Relaxed structures: TiWO5

In TiWO5, every Ti atom was replaced by Nb or Hf. Each began in the structure of TiWO5, and the atoms and the lattice relaxed within its symmetry.

HfWO5 (Pmc21), relaxed in PBE (VASP):
{"group": "Pmc2_1", "cell": {"a": 3.792, "b": 6.27, "c": 11.57}, "sites": [["Hf", "2b", 0.5, 0.351, 0.6525], ["O", "2a", 0, 0.1303, 0.342], ["O", "2a", 0, 0.4265, 0.6165], ["O", "2b", 0.5, 0.1156, 0.7655], ["O", "2b", 0.5, 0.1588, 0.5026], ["O", "2b", 0.5, 0.3992, 0.2744], ["W", "2b", 0.5, 0.1442, 0.3464]]}

HfWO5 (Pmc21), held on the lattice of TiWO5, relaxed in PBE (VASP):
{"group": "Pmc2_1", "cell": {"a": 3.492, "b": 5.573, "c": 11.924}, "sites": [["Hf", "2b", 0.5, 0.4352, 0.6315], ["O", "2a", 0, 0.0531, 0.8922], ["O", "2a", 0, 0.4258, 0.0954], ["O", "2b", 0.5, 0.1769, 0.7448], ["O", "2b", 0.5, 0.2052, 0.5002], ["O", "2b", 0.5, 0.3169, 0.2756], ["W", "2b", 0.5, 0.0581, 0.3603]]}
